Relaxed structures: Cu2ZnSnS4

In Cu2ZnSnS4, one Cu atom in 8 (site 1 of 2) was replaced by As or Se. All runs used one cell of 32 atoms, in which the atoms and the lattice relaxed.

As substituting for Cu (site 1 of 2) in Cu2ZnSnS4 (I-4), 1 in 8, relaxed in r2SCAN:
32
Lattice="-5.4365 -5.4128 -0.1733 -5.4133 5.3879 0.0491 5.3026 -0.2135 -11.0856" pbc="T T T"
Zn -2.74 -2.945 -11.13
As -5.187 -0.161 -10.864
S -1.553 -1.381 -9.825
S 1.198 1.062 -9.841
S -1.549 3.935 -9.68
S -3.866 1.48 -9.48
Cu 2.538 -0.112 -8.395
Sn -0.189 -2.69 -8.269
Cu -2.729 -0.136 -8.273
Sn -0.063 2.457 -8.273
S -1.638 -4.278 -7.123
S -4.114 -1.509 -7.059
S 1.325 -1.359 -6.91
S -1.509 1.166 -6.822
Zn -5.601 -0.231 -5.759
Cu -2.854 -2.89 -5.687
Zn -0.11 -0.204 -5.459
Cu -2.838 2.569 -5.544
S -4.43 1.266 -4.541
S -6.805 -1.669 -4.352
S -4.222 -4.163 -4.321
S -1.526 -1.605 -4.347
Sn -2.63 0.314 -3.032
Cu -5.573 2.485 -2.983
Cu -5.321 -2.746 -2.872
Sn -8.16 -0.197 -2.945
S -4.133 -1.265 -1.567
S -4.001 3.505 -1.598
S -6.844 1.277 -1.451
S -6.334 -4.059 -1.041
Zn -2.751 -2.556 -0.332
Cu -5.424 -0.011 -0.169

As substituting for Cu (site 1 of 2) in Cu2ZnSnS4 (I-4), 1 in 8, relaxed in PBEsol:
32
Lattice="-5.4216 -5.3399 -0.1512 -5.3731 5.2914 -0.0052 5.2404 -0.1223 -10.9308" pbc="T T T"
Zn -2.63 -2.982 -11.074
As -5.02 -0.309 -10.699
S -1.598 -1.334 -9.753
S 1.201 1.068 -9.777
S -1.552 3.935 -9.61
S -3.849 1.519 -9.411
Cu 2.506 -0.028 -8.283
Sn -0.222 -2.583 -8.152
Cu -2.743 -0.091 -8.21
Sn -0.05 2.476 -8.207
S -1.681 -4.153 -6.98
S -4.086 -1.414 -6.955
S 1.321 -1.262 -6.801
S -1.529 1.183 -6.77
Zn -5.61 -0.198 -5.684
Cu -2.822 -2.725 -5.578
Cu -2.826 2.576 -5.514
Zn -0.127 -0.112 -5.387
S -4.475 1.371 -4.523
S -4.199 -4.008 -4.293
S -6.783 -1.671 -4.292
S -1.563 -1.426 -4.213
Sn -8.122 -0.13 -2.942
Sn -2.794 0.413 -2.897
Cu -5.572 2.577 -2.926
Cu -5.416 -2.827 -2.779
S -4.217 -1.305 -1.571
S -3.994 3.518 -1.548
S -6.77 1.302 -1.446
S -0.878 1.043 -1.022
Zn -2.767 -2.48 -0.316
Cu -5.429 -0.024 -0.171

As substituting for Cu (site 1 of 2) in Cu2ZnSnS4 (I-4), 1 in 8, relaxed in r2SCAN+D3(BJ):
32
Lattice="-5.3987 -5.3749 -0.1773 -5.367 5.342 0.0341 5.2411 -0.1976 -11.0185" pbc="T T T"
Zn -2.699 -2.955 -11.101
As -5.095 -0.196 -10.799
S -1.569 -1.374 -9.79
S 1.181 1.047 -9.807
S -1.526 3.907 -9.647
S -3.842 1.497 -9.438
Cu 2.515 -0.105 -8.362
Sn -0.213 -2.651 -8.217
Cu -2.724 -0.127 -8.242
Sn -0.064 2.433 -8.235
S -1.652 -4.239 -7.085
S -4.094 -1.49 -7.031
S 1.305 -1.329 -6.87
S -1.513 1.158 -6.79
Cu -2.841 -2.848 -5.655
Zn -5.583 -0.235 -5.741
Cu -2.83 2.561 -5.525
Zn -0.12 -0.189 -5.422
S -4.435 1.276 -4.537
S -4.2 -4.12 -4.307
S -6.763 -1.671 -4.333
S -1.544 -1.56 -4.304
Sn -2.646 0.361 -3.01
Cu -5.55 2.491 -2.963
Sn -8.108 -0.193 -2.944
Cu -5.306 -2.753 -2.837
S -4.115 -1.252 -1.577
S -3.983 3.48 -1.582
S -6.8 1.266 -1.45
S -0.86 1.267 -0.895
Zn -2.731 -2.513 -0.335
Cu -5.391 -0.016 -0.176

As substituting for Cu (site 1 of 2) in Cu2ZnSnS4 (I-4), 1 in 8, relaxed in PBEsol0:
32
Lattice="-5.3961 -5.354 -0.1674 -5.3501 5.3078 -0.0041 5.2019 -0.1408 -10.9825" pbc="T T T"
Zn -2.611 -3.007 -11.124
As -5.019 -0.344 -10.768
S -1.59 -1.385 -9.764
S 1.168 1.104 -9.798
S -1.492 3.887 -9.657
S -3.893 1.514 -9.462
Cu 2.514 -0.042 -8.349
Sn -0.219 -2.6 -8.206
Cu -2.748 -0.092 -8.242
Sn -0.061 2.451 -8.23
S -1.647 -4.142 -7.062
S -4.133 -1.452 -7.03
S 1.26 -1.272 -6.876
S -1.507 1.197 -6.816
Zn -5.604 -0.19 -5.731
Cu -2.824 -2.746 -5.614
Cu -2.862 2.589 -5.551
Zn -0.145 -0.133 -5.41
S -4.454 1.319 -4.533
S -4.172 -4.085 -4.307
S -6.785 -1.634 -4.324
S -1.59 -1.415 -4.24
Sn -8.099 -0.154 -2.968
Cu -5.575 2.567 -2.968
Sn -2.757 0.429 -2.932
Cu -5.322 -2.757 -2.848
S -4.16 -1.26 -1.58
S -6.811 1.263 -1.48
S -3.956 3.544 -1.542
S -0.806 1.03 -0.953
Zn -2.793 -2.517 -0.339
Cu -5.417 -0.021 -0.167

As substituting for Cu (site 1 of 2) in Cu2ZnSnS4 (I-4), 1 in 8, relaxed in HSE06:
32
Lattice="-5.4645 -5.4373 -0.1383 -5.4362 5.4079 0.0218 5.3372 -0.1444 -11.2587" pbc="T T T"
Zn -2.692 -2.945 -11.265
As -5.25 -0.283 -10.925
S 1.191 1.172 -9.969
S -1.525 -1.367 -9.947
S -1.554 3.939 -9.762
S -3.937 1.48 -9.651
Cu 2.528 -0.025 -8.502
Sn -0.169 -2.658 -8.411
Cu -2.737 -0.116 -8.388
Sn -0.063 2.502 -8.376
S -1.607 -4.188 -7.233
S -4.162 -1.484 -7.158
S 1.296 -1.331 -7.038
S -1.488 1.209 -6.947
Zn -5.622 -0.127 -5.866
Cu -2.844 -2.832 -5.723
Cu -2.877 2.611 -5.664
Zn -0.121 -0.179 -5.545
S -4.42 1.298 -4.588
S -6.859 -1.566 -4.466
S -4.204 -4.191 -4.369
S -1.535 -1.52 -4.36
Cu -5.17 -2.492 -3.186
Sn -8.187 -0.173 -2.986
Sn -2.636 0.384 -3.035
Cu -5.586 2.553 -3.036
S -4.15 -1.243 -1.584
S -3.935 3.578 -1.602
S -6.901 1.285 -1.499
S -0.893 1.167 -0.776
Zn -2.897 -2.669 -0.365
Cu -5.48 -0.015 -0.165
